Relaxed structures: GeO2

In GeO2, one Ge atom in 8 was replaced by Fe, Sb or Bi. All runs used one cell of 24 atoms, in which the atoms and the lattice relaxed.

Fe substituting for Ge in GeO2 (P42/mnm), 1 in 8, spin-polarized, relaxed in PBEsol (GPAW):
{"group": "Immm", "cell": {"a": 6.244, "b": 6.247, "c": 11.589}, "sites": [["Fe", "2b", 0, 0.5, 0.5], ["Ge", "2d", 0, 0.5, 0], ["Ge", "4i", 0, 0, 0.1241], ["Ge", "4i", 0, 0, 0.3746], ["Ge", "4j", 0, 0.5, 0.2506], ["O", "4g", 0, 0.1946, 0], ["O", "4h", 0, 0.196, 0.5], ["O", "8l", 0, 0.1938, 0.2497], ["O", "8m", 0.1922, 0.5, 0.3761], ["O", "8m", 0.1943, 0.5, 0.1249]]}

Bi substituting for Ge in GeO2 (P42/mnm), 1 in 8, relaxed in PBEsol (GPAW):
{"group": "Immm", "cell": {"a": 6.375, "b": 6.454, "c": 11.894}, "sites": [["Bi", "2b", 0, 0.5, 0.5], ["Ge", "2d", 0, 0.5, 0], ["Ge", "4i", 0, 0, 0.1287], ["Ge", "4i", 0, 0, 0.3718], ["Ge", "4j", 0, 0.5, 0.2426], ["O", "4g", 0, 0.1886, 0], ["O", "4h", 0, 0.1752, 0.5], ["O", "8l", 0, 0.1946, 0.2521], ["O", "8m", 0.192, 0.5, 0.122], ["O", "8m", 0.2053, 0.5, 0.3577]]}
